Crystal record: CrSiO4 (Cmmm)

This crystal was built from CrSnO4 (Cmmm; itself made from CrO2 by substitution) by replacing Sn by Si.

Structure relaxed by PBEsol in the program VASP. Relaxed separately: the machine-learned potential MACE-MPA-0.

Computing times, on virtual CPUs of a shared server
Method | k-points | One run
PBEsol (VASP) | 8×8×12 | 1.8 min on 4 CPUs
MACE-MPA-0 | n/a | under 1 s on 1 CPU
One run is the wall time to compute the 6-atom cell from scratch, at fixed geometry with those k-points, plus any analysis of its bands, orbitals and charges, which differs between methods.

The density of states is a broadened average over interpolated bands, and can be 20% or more from the value at the Fermi level itself. PBEsol often misses the gap of magnetic compounds like this one. The spins were started parallel, and another order may lie lower.

Orthorhombic, Cmmm (No. 65), with a = 6.110 Å, b = 6.137 Å, c = 2.763 Å
O 4i (0, 0.186, 0), 4h (0.294, 0, 1/2)
Cr 2b (0, 1/2, 0)
Si 2d (0, 0, 1/2)

Property | Method and value
Formation energy (eV/atom) | PBEsol gives −2.357
Spin moment per atom (μB) | PBEsol gives 0.33
Volume per atom (Å³) | PBEsol gives 8.63, MACE-MPA-0 gives 9.05
Bulk modulus (GPa) | MACE-MPA-0 gives 231
Density of states at E_F (states/eV per atom) | PBEsol gives 0.29

It has no band gap in PBEsol, and the states at the Fermi level are mainly Cr d and O p.

At 0 K, MACE-MPA-0 finds no imaginary vibration in a supercell of 48 atoms.